Computed properties of LaAgZn2Al (Imm2)

This crystal was built from SrAgZn2Al (Imm2) by replacing Sr by La.

How was it computed?
The geometry is from r2SCAN (our DFT code, 500 eV cutoff) under symmetry constraints. Values from PBEsol (our DFT code) follow a separate relaxation.

Computing times, on virtual CPUs of a shared AMD EPYC server
Method | k-points | One run
r2SCAN (our DFT code) | 9×9×9 | 75 s on 1 CPU
r2SCAN (VASP) | 9×9×9 | not given
PBEsol (our DFT code) | 9×9×9 | 49 s on 1 CPU
SCAN (VASP) | 9×9×9 | not given
HSE06 (our DFT code) | 7×7×7 | 73 s on 4 CPUs
HISS (our DFT code) | 7×7×7 | 75 s on 4 CPUs
One run is the wall time to compute the 5-atom cell from scratch, at fixed geometry with those k-points, plus any analysis of its bands, orbitals and charges, which differs between methods.

The plasma energy is the unscreened one, from the bands' slopes on the Fermi surface, which was sampled on a fine grid of its own, and not on the k-mesh. It is not the plasmon's energy, which is shifted by transitions between bands. Among metals that have been measured, Drude fits to optical data mostly come within 10% of such values for simple and noble metals. They are up to about 40% lower for transition metals and their compounds, and lower still for strongly correlated ones. The mean over directions is a root mean square. The product ρλ of resistivity and mean free path follows from the Fermi surface alone, which was sampled on a fine grid of its own, and not on the k-mesh. It assumes one mean free path λ for all electrons, and gives neither ρ nor λ by itself. The smaller it is, the less resistivity a thin film's or wire's surfaces add. As a guide to real films it is rough: among metals that have been measured, fits to resistivity against thickness match it for some, and are larger for most, at times tenfold. The mean over directions is a harmonic one.

Where are the atoms?
The crystal is orthorhombic (Imm2). Its primitive cell in JSON:
{"lattice_angstrom": [[-4.3516, 0.0, 0.0], [0.0, 4.3275, 0.0], [2.1758, -2.1638, -5.4455]], "species": ["Al", "Zn", "Zn", "La", "Ag"], "fractional": [[0.2538, 0.7538, 0.5075], [0.3829, 0.3829, 0.7657], [0.7599, 0.2599, 0.5197], [0.996, 0.996, 0.9919], [0.6214, 0.6214, 0.2427]]}

What does the calculation predict?
Method | Formation energy (eV/atom) | Volume per atom (Å³) | Drude plasma energy (mean over directions), in eV | Resistivity times mean free path, ρλ (mean over directions), in 10⁻¹⁶ Ω m²
r2SCAN | −0.356 | 20.51 | 4.72 | 12.9
PBEsol | −0.323 | 19.94 | 4.62 | 12.4

It has no band gap in r2SCAN. It has none in HSE06 or HISS either.

What is known of its stability?
At 0 K, the machine-learned potential MACE-MPA-0 finds no imaginary vibration in a supercell of 40 atoms.